Relaxed structures: CrRh6Sn

In CrRh6Sn, every Rh atom was replaced by Co, Ru or Pt. Each began in the structure of CrRh6Sn, and the atoms and the lattice relaxed within its symmetry.

CrRh6Sn (P4/mmm), spin-polarized, relaxed in PBEsol (Quantum ESPRESSO):
{"group": "P4/mmm", "cell": {"a": 3.813, "c": 7.675}, "sites": [["Cr", "1a", 0, 0, 0], ["Rh", "1c", 0.5, 0.5, 0], ["Rh", "1d", 0.5, 0.5, 0.5], ["Rh", "4i", 0, 0.5, 0.2329], ["Sn", "1b", 0, 0, 0.5]]}

CrRh6Sn (P4/mmm), spin-polarized, relaxed in rVV10 (VASP):
{"group": "P4/mmm", "cell": {"a": 3.897, "c": 7.84}, "sites": [["Cr", "1a", 0, 0, 0], ["Rh", "1c", 0.5, 0.5, 0], ["Rh", "1d", 0.5, 0.5, 0.5], ["Rh", "4i", 0, 0.5, 0.2327], ["Sn", "1b", 0, 0, 0.5]]}

CrRh6Sn (P4/mmm), spin-polarized, relaxed in r2SCAN (GPAW):
{"group": "P4/mmm", "cell": {"a": 3.865, "c": 7.75}, "sites": [["Cr", "1a", 0, 0, 0], ["Rh", "1c", 0.5, 0.5, 0], ["Rh", "1d", 0.5, 0.5, 0.5], ["Rh", "4i", 0, 0.5, 0.2356], ["Sn", "1b", 0, 0, 0.5]]}

CrRh6Sn (P4/mmm), spin-polarized, relaxed in MS1 (VASP):
{"group": "P4/mmm", "cell": {"a": 3.835, "c": 7.663}, "sites": [["Cr", "1a", 0, 0, 0], ["Rh", "1c", 0.5, 0.5, 0], ["Rh", "1d", 0.5, 0.5, 0.5], ["Rh", "4i", 0, 0.5, 0.2364], ["Sn", "1b", 0, 0, 0.5]]}

CrCo6Sn (P4/mmm), spin-polarized, relaxed in rVV10 (VASP) (doubtful):
{"group": "P4/mmm", "cell": {"a": 3.647, "c": 7.217}, "sites": [["Co", "1c", 0.5, 0.5, 0], ["Co", "1d", 0.5, 0.5, 0.5], ["Co", "4i", 0, 0.5, 0.2277], ["Cr", "1a", 0, 0, 0], ["Sn", "1b", 0, 0, 0.5]]}

CrCo6Sn (P4/mmm), spin-polarized, relaxed in MS1 (VASP) (doubtful):
{"group": "P4/mmm", "cell": {"a": 3.728, "c": 7.301}, "sites": [["Co", "1c", 0.5, 0.5, 0], ["Co", "1d", 0.5, 0.5, 0.5], ["Co", "4i", 0, 0.5, 0.2406], ["Cr", "1a", 0, 0, 0], ["Sn", "1b", 0, 0, 0.5]]}

CrRu6Sn (P4/mmm), relaxed in rVV10 (VASP):
{"group": "P4/mmm", "cell": {"a": 3.885, "c": 7.809}, "sites": [["Cr", "1a", 0, 0, 0], ["Ru", "1c", 0.5, 0.5, 0], ["Ru", "1d", 0.5, 0.5, 0.5], ["Ru", "4i", 0, 0.5, 0.2299], ["Sn", "1b", 0, 0, 0.5]]}

CrRu6Sn (P4/mmm), relaxed in r2SCAN (GPAW):
{"group": "P4/mmm", "cell": {"a": 3.834, "c": 7.7}, "sites": [["Cr", "1a", 0, 0, 0], ["Ru", "1c", 0.5, 0.5, 0], ["Ru", "1d", 0.5, 0.5, 0.5], ["Ru", "4i", 0, 0.5, 0.2302], ["Sn", "1b", 0, 0, 0.5]]}

CrRu6Sn (P4/mmm), relaxed in MS1 (VASP):
{"group": "P4/mmm", "cell": {"a": 3.821, "c": 7.644}, "sites": [["Cr", "1a", 0, 0, 0], ["Ru", "1c", 0.5, 0.5, 0], ["Ru", "1d", 0.5, 0.5, 0.5], ["Ru", "4i", 0, 0.5, 0.2306], ["Sn", "1b", 0, 0, 0.5]]}

CrPt6Sn (P4/mmm), spin-polarized, relaxed in rVV10 (VASP):
{"group": "P4/mmm", "cell": {"a": 4.033, "c": 8.096}, "sites": [["Cr", "1a", 0, 0, 0], ["Pt", "1c", 0.5, 0.5, 0], ["Pt", "1d", 0.5, 0.5, 0.5], ["Pt", "4i", 0, 0.5, 0.2381], ["Sn", "1b", 0, 0, 0.5]]}

CrPt6Sn (P4/mmm), spin-polarized, relaxed in r2SCAN (GPAW):
{"group": "P4/mmm", "cell": {"a": 3.972, "c": 7.951}, "sites": [["Cr", "1a", 0, 0, 0], ["Pt", "1c", 0.5, 0.5, 0], ["Pt", "1d", 0.5, 0.5, 0.5], ["Pt", "4i", 0, 0.5, 0.2414], ["Sn", "1b", 0, 0, 0.5]]}

CrPt6Sn (P4/mmm), spin-polarized, relaxed in MS1 (VASP):
{"group": "P4/mmm", "cell": {"a": 3.919, "c": 7.87}, "sites": [["Cr", "1a", 0, 0, 0], ["Pt", "1c", 0.5, 0.5, 0], ["Pt", "1d", 0.5, 0.5, 0.5], ["Pt", "4i", 0, 0.5, 0.2392], ["Sn", "1b", 0, 0, 0.5]]}

CrPt6Sn (P4/mmm), held on the lattice of CrRh6Sn, spin-polarized, relaxed in PBEsol (Quantum ESPRESSO):
{"group": "P4/mmm", "cell": {"a": 3.813, "c": 7.675}, "sites": [["Cr", "1a", 0, 0, 0], ["Pt", "1c", 0.5, 0.5, 0], ["Pt", "1d", 0.5, 0.5, 0.5], ["Pt", "4i", 0, 0.5, 0.2398], ["Sn", "1b", 0, 0, 0.5]]}

CrPt6Sn (P4/mmm), held on the lattice of CrRh6Sn, spin-polarized, relaxed in rVV10 (VASP):
{"group": "P4/mmm", "cell": {"a": 3.897, "c": 7.84}, "sites": [["Cr", "1a", 0, 0, 0], ["Pt", "1c", 0.5, 0.5, 0], ["Pt", "1d", 0.5, 0.5, 0.5], ["Pt", "4i", 0, 0.5, 0.2395], ["Sn", "1b", 0, 0, 0.5]]}

CrPt6Sn (P4/mmm), held on the lattice of CrRh6Sn, spin-polarized, relaxed in r2SCAN (GPAW):
{"group": "P4/mmm", "cell": {"a": 3.865, "c": 7.75}, "sites": [["Cr", "1a", 0, 0, 0], ["Pt", "1c", 0.5, 0.5, 0], ["Pt", "1d", 0.5, 0.5, 0.5], ["Pt", "4i", 0, 0.5, 0.2414], ["Sn", "1b", 0, 0, 0.5]]}

CrPt6Sn (P4/mmm), held on the lattice of CrRh6Sn, spin-polarized, relaxed in MS1 (VASP):
{"group": "P4/mmm", "cell": {"a": 3.835, "c": 7.664}, "sites": [["Cr", "1a", 0, 0, 0], ["Pt", "1c", 0.5, 0.5, 0], ["Pt", "1d", 0.5, 0.5, 0.5], ["Pt", "4i", 0, 0.5, 0.24], ["Sn", "1b", 0, 0, 0.5]]}
